Computed properties of LaIrGe (P63/mmc)

The starting structure is a calculated one from the Alexandria database (agm002214933).

Structure relaxed by r2SCAN in our DFT code. Relaxed separately: PBEsol (our DFT code).

Computing times, on virtual CPUs of a shared AMD EPYC server
Method | k-points | One run
r2SCAN (our DFT code) | 11×11×5 | 46 s on 1 CPU
PBEsol (our DFT code) | 11×11×5 | 27 s on 1 CPU
MS1 (VASP) | 11×11×5 | not given
HSE06 (our DFT code) | 9×9×4 | 34 s on 6 CPUs
HSE03+SOC (our DFT code) | 9×9×4 | 2 min on 16 CPUs
One run is the wall time to compute the 6-atom cell from scratch, at fixed geometry with those k-points, plus any analysis of its bands, orbitals and charges, which differs between methods.

The plasma energy is the unscreened one, from the bands' slopes on the Fermi surface, which was sampled on a fine grid of its own, and not on the k-mesh. It is not the plasmon's energy, which is shifted by transitions between bands. Among metals that have been measured, Drude fits to optical data mostly come within 10% of such values for simple and noble metals. They are up to about 40% lower for transition metals and their compounds, and lower still for strongly correlated ones. The mean over directions is a root mean square. Spin-orbit coupling can matter with Ir: in tests on metals with 5d elements, it lowered the plasma energy by 5% typically and 17% at most. The resistivity is only the part that phonons cause in a perfect, ordered crystal, by the Boltzmann equation with harmonic phonons and no thermal expansion. In tests, half of 74 compounds measured 1.1 to 2 times r2SCAN's value, or 1.2 to 2.1 times PBEsol's, in part from their defects. A quarter measured more, carbides often several times as much, and a few about a third less than was computed. Spin-orbit coupling is left out, and can matter with Ir: in tests with Ta, W, Re, Ir and Pt, leaving it out put the resistivity 4 to 36% low. With a mean free path under about 3 nm a real metal's resistivity begins to saturate. That is left out, and may be why PBEsol puts titanium's and vanadium's about 25% high. Vanadium's is 60% high in r2SCAN, which makes its coupling too strong. The mean over directions is the inverse of the mean conductivity, and is near a polycrystal's value.

data_LaIrGe
_symmetry_space_group_name_H-M 'P63/mmc'
_symmetry_Int_Tables_number 194
_cell_length_a 4.258
_cell_length_b 4.258
_cell_length_c 8.604
_cell_angle_alpha 90
_cell_angle_beta 90
_cell_angle_gamma 120
loop_
_atom_site_label
_atom_site_fract_x
_atom_site_fract_y
_atom_site_fract_z
Ge1 0.6667 0.3333 0.25
La1 0 0 0
Ir1 0.3333 0.6667 0.25

Property | Method and value
Formation energy (eV/atom) | r2SCAN gives −0.911, PBEsol gives −0.797
Volume per atom (Å³) | r2SCAN gives 22.51, PBEsol gives 21.75
Resistivity from phonons at 300 K (mean over directions), in μΩ cm | r2SCAN gives 70.5, PBEsol gives 71.5
Drude plasma energy (mean over directions), in eV | r2SCAN gives 4.16, PBEsol gives 3.83

It has no band gap in r2SCAN. It has none in HSE06 or HSE03+SOC either. WC in the program GPAW has no result, as it didn't converge within the allowed steps. SCAN in the program GPAW has no result, as it didn't converge within the allowed steps.

At 0 K, r2SCAN finds no imaginary vibration in a supercell of 192 atoms, though the machine-learned potential MACE-MPA-0 finds almost no stiffness against one strain.